Relaxed structures: In2Ga4PSb5

In In2Ga4PSb5, one In atom in 4 (next to 4 Sb) was replaced by Mg, Cd or Hg. All runs used one cell of 24 atoms, in which the atoms and the lattice relaxed.

In2Ga4PSb5 (Pm), relaxed in PBE:
{"group": "Pm", "cell": {"a": 7.652, "b": 4.406, "c": 10.839, "beta": 90.05}, "sites": [["Ga", "1a", 0.004, 0, 0.0014], ["Ga", "1a", 0.3495, 0, 0.6716], ["Ga", "1b", 0.1654, 0.5, 0.34], ["Ga", "1b", 0.8159, 0.5, 0.6797], ["In", "1a", 0.6666, 0, 0.3307], ["In", "1b", 0.4949, 0.5, 0.9734], ["P", "1b", 0.4995, 0.5, 0.7337], ["Sb", "1a", 0.0026, 0, 0.7547], ["Sb", "1a", 0.3246, 0, 0.4236], ["Sb", "1a", 0.6744, 0, 0.0708], ["Sb", "1b", 0.1601, 0.5, 0.0893], ["Sb", "1b", 0.8425, 0.5, 0.4311]]}

Mg substituting for In (next to 4 Sb) in In2Ga4PSb5 (Pm), 1 in 4, relaxed in PBE:
24
Lattice="0 -8.6999 0 7.6221 -4.35 -0.0069 -0.0099 4.35 10.9206" pbc="T T T"
Ga 7.592 -8.7 0.022
Sb 2.49 -8.7 0.768
Sb 2.489 -4.35 0.824
Sb 6.398 -10.885 1.002
Sb 6.398 -6.515 1.002
Mg 2.569 -8.7 3.502
Ga 6.373 -10.845 3.737
Ga 6.373 -6.555 3.737
In 2.486 -4.35 3.657
Sb 5.08 -8.7 4.611
Sb 5.135 -4.35 4.622
Sb 1.214 -6.62 4.731
Sb 1.214 -2.08 4.731
Ga 4.96 -4.35 7.314
Ga 4.963 0 7.28
Ga 1.39 -6.518 7.406
Ga 1.39 -2.182 7.406
P 3.811 -6.535 8.002
P 3.811 -2.165 8.002
Sb 7.574 -8.7 8.242
Sb 7.592 -4.35 8.268
In 3.847 -6.518 10.591
In 3.847 -2.182 10.591
Ga 7.597 0 10.904

Cd substituting for In (next to 4 Sb) in In2Ga4PSb5 (Pm), 1 in 4, relaxed in PBE:
24
Lattice="0 -8.7257 0 7.6267 -4.3628 -0.005 -0.0069 4.3628 10.9098" pbc="T T T"
Ga 7.595 -8.726 0.02
Ga 7.609 -4.363 -0.002
Sb 2.488 -8.726 0.787
Sb 2.49 -4.363 0.802
Sb 6.402 -10.914 0.99
Sb 6.402 -6.537 0.99
Cd 2.564 -8.726 3.532
In 2.513 -4.363 3.625
Ga 6.369 -6.566 3.714
Ga 6.369 -2.159 3.714
Sb 5.109 -8.726 4.617
Sb 5.147 -4.363 4.62
Sb 1.207 -6.601 4.722
Sb 1.207 -2.125 4.722
Ga 4.962 -4.363 7.314
Ga 4.967 0 7.29
Ga 1.394 -6.536 7.403
Ga 1.394 -2.189 7.403
P 3.814 -6.551 7.997
P 3.814 -2.175 7.997
Sb 7.587 -8.726 8.243
Sb 7.601 -4.363 8.252
In 3.847 -6.533 10.592
In 3.847 -2.193 10.592

Hg substituting for In (next to 4 Sb) in In2Ga4PSb5 (Pm), 1 in 4, relaxed in PBE:
24
Lattice="0 -8.7342 0 7.6256 -4.3671 -0.005 -0.0071 4.3671 10.9072" pbc="T T T"
Ga 7.593 -8.734 0.019
Ga 7.602 -4.367 0.004
Sb 2.485 -8.734 0.792
Sb 2.488 -4.367 0.795
Sb 6.401 -10.922 0.986
Sb 6.401 -6.546 0.986
Hg 2.567 -8.734 3.531
In 2.521 -4.367 3.613
Ga 6.364 -6.565 3.705
Ga 6.364 -2.169 3.705
Sb 5.118 -8.734 4.62
Sb 5.148 -4.367 4.623
Sb 1.208 -6.6 4.719
Sb 1.208 -2.134 4.719
Ga 4.959 -4.367 7.317
Ga 4.963 0 7.298
Ga 1.393 -6.544 7.404
Ga 1.393 -2.191 7.404
P 3.812 -6.556 7.996
P 3.812 -2.178 7.996
Sb 7.589 -8.734 8.242
Sb 7.6 -4.367 8.247
In 3.844 -6.54 10.593
In 3.844 -2.194 10.593
